Relaxed structures: Sr2ZrRuO6

In Sr2ZrRuO6, every Ru atom was replaced by Nb, Hf or Pb. Each began in the structure of Sr2ZrRuO6, and the atoms and the lattice relaxed within its symmetry.

Sr2ZrRuO6 (P4/mmm), spin-polarized, not the ground state, unstable to distortion according to a learned potential, relaxed in PBEsol (Quantum ESPRESSO):
{"group": "P4/mmm", "cell": {"a": 4.012, "c": 8.069}, "sites": [["O", "2e", 0, 0.5, 0.5], ["O", "2f", 0, 0.5, 0], ["O", "2g", 0, 0, 0.2563], ["Ru", "1b", 0, 0, 0.5], ["Sr", "2h", 0.5, 0.5, 0.2592], ["Zr", "1a", 0, 0, 0]]}

Sr2ZrPbO6 (P4/mmm), held on the lattice of Sr2ZrRuO6, relaxed in PBEsol (Quantum ESPRESSO):
{"group": "P4/mmm", "cell": {"a": 4.012, "c": 8.068}, "sites": [["O", "2e", 0, 0.5, 0.5], ["O", "2f", 0, 0.5, 0], ["O", "2g", 0, 0, 0.2462], ["Pb", "1b", 0, 0, 0.5], ["Sr", "2h", 0.5, 0.5, 0.2482], ["Zr", "1a", 0, 0, 0]]}
